Trigonal PtCu5 from first principles

The starting structure is that of Cu (Fm-3m), with 1/6 of the Cu replaced by Pt in one ordered arrangement.

How was it computed?
The geometry is from PBEsol (Quantum ESPRESSO, 45 Ry cutoff) under symmetry constraints. Values from the machine-learned potential MACE-MPA-0 follow a separate relaxation.

Computing times, on virtual CPUs of a shared server
Method | k-points | One run
PBEsol (Quantum ESPRESSO) | 15×15×3 | 2 min on 8 CPUs
r2SCAN (GPAW) | 15×15×3 | not given
MACE-MPA-0 | n/a | under 1 s on 1 CPU
One run is the wall time to compute the 6-atom cell from scratch, at fixed geometry with those k-points, plus any analysis of its bands, orbitals and charges, which differs between methods.

The density of states is a broadened average over interpolated bands, and can be 20% or more from the value at the Fermi level itself.

Where are the atoms?
data_PtCu5
_symmetry_space_group_name_H-M 'P-3m1'
_symmetry_Int_Tables_number 164
_cell_length_a 2.602
_cell_length_b 2.602
_cell_length_c 12.414
_cell_angle_alpha 90
_cell_angle_beta 90
_cell_angle_gamma 120
loop_
_atom_site_label
_atom_site_fract_x
_atom_site_fract_y
_atom_site_fract_z
Cu1 0.3333 0.6667 0.1773
Cu2 0.6667 0.3333 0.3379
Cu3 0 0 0.5
Pt1 0 0 0

What does the calculation predict?
Method | Formation energy (eV/atom) | Bulk modulus (GPa) | Density of states within 0.4 eV of E_F (states/eV per atom)
PBEsol | −0.026 | n/a | 0.33
MACE-MPA-0 | −0.042 | 153 | n/a

What is known of its stability?
At 0 K, MACE-MPA-0 finds no imaginary vibration at the zone centre.